Computed properties of Fe3MnPtNi (P4mm)

Fe3MnPtNi was built from Fe3CoPtNi (P4mm; itself made from CoFe by substitution) by replacing Co by Mn.

Method
Structure relaxed by PBEsol in the program VASP.

Computing times, on virtual CPUs of a shared server
Method | k-points | One run
PBEsol (VASP) | 12×12×5 | 15 min on 2 CPUs
One run is the wall time to compute the 6-atom cell from scratch, at fixed geometry with those k-points, plus any analysis of its bands, orbitals and charges, which differs between methods.

The cell's proportions changed by 54% as it relaxed.

Structure
The crystal is tetragonal (P4mm). Its primitive cell in fractional coordinates:
a, b, c = 2.559, 2.559, 10.635 Å; α, β, γ = 90°, 90°, 90°
Fe 0 0 0.0152
Fe 0 0 0.3348
Fe 0 0 0.6499
Mn 0.5 0.5 0.4931
Ni 0.5 0.5 0.1749
Pt 0.5 0.5 0.8322

Properties
Method
PBEsol

Bulk Fe3MnPtNi was computed with parallel spins. At its relaxed geometry under PBEsol, one antiparallel start ends about 70 meV per magnetic atom higher, and no other order was tried. The machine-learned potential MACE-MPA-0 has no result, as it relaxes the parent to another structure.